Cubic LiMgHgP from first principles

This crystal was built from LiMgHgBi (F-43m) by replacing Bi by P.

VASP relaxed the cell in HSE06, with PBE PAW potentials (Li_sv, Mg, P, Hg), a 520 eV cutoff, Gaussian smearing of 0.02 eV, 25% exact exchange screened at 0.2 1/Å, and energies, forces and stresses corrected to twice the k-points along each axis by r2SCAN's change. That geometry also served for RPA@r2SCAN (VASP). A copy was also relaxed with r2SCAN (VASP).

Computing times, on virtual CPUs of a shared Intel Xeon server
Method | k-points | One run
HSE06 (VASP) | 5×5×5 | not given
r2SCAN (VASP) | 8×8×8 | not given
r2SCAN+D3(BJ) (GPAW) | 8×8×8 | 69 s on 2 CPUs
SCAN+rVV10 (VASP) | 8×8×8 | not given
RPA@r2SCAN (VASP) | n/a | not given
One run is the wall time to compute the 4-atom cell from scratch, at fixed geometry with those k-points, plus any analysis of its bands, orbitals and charges, which differs between methods. Semilocal runs correct the energies, forces and stresses of HSE06 (VASP) for a coarse k-mesh, and a single run's time leaves them out. The RPA's time for a cell covers about twenty starts of its program, on the primitive cell and several k-meshes, which count as one run.

A machine-learned potential finds that this structure, once disturbed, distorts and gains at least 92 meV per atom. Spin-orbit coupling is left out of the properties listed below, though the crystal holds Hg. The formation energy's elemental references include orthorhombic P. The RPA's numerical error is about 5 meV per atom in a crystal with a clear gap and 15 in one without, or at times three times that, so it doesn't resolve smaller differences.

Cubic, F-43m (No. 216), with a = 6.628 Å
Li 4a (0, 0, 0)
Mg 4b (0, 0, 1/2)
Hg 4c (1/4, 1/4, 1/4)
P 4d (1/4, 1/4, 3/4)

Property | Method and value
Band gap (eV) | HSE06 gives 0.35, r2SCAN gives 0.36
Formation energy (eV/atom) | HSE06 gives −0.315, r2SCAN gives −0.355, RPA@r2SCAN gives −0.340
Volume per atom (Å³) | HSE06 gives 18.20, r2SCAN gives 18.07
Harmonic-mean electron mass (m_e) | r2SCAN gives 0.152

Local-orbital WC in the program SIESTA disagrees on the formation energy, giving −0.523 eV/atom. LDA in the program GPAW disagrees on the band gap, giving 0.06 eV.

At 0 K, PBEsol in the program VASP finds no imaginary vibration at the zone centre, though the machine-learned potential PET-OMat-S finds almost no stiffness against one strain.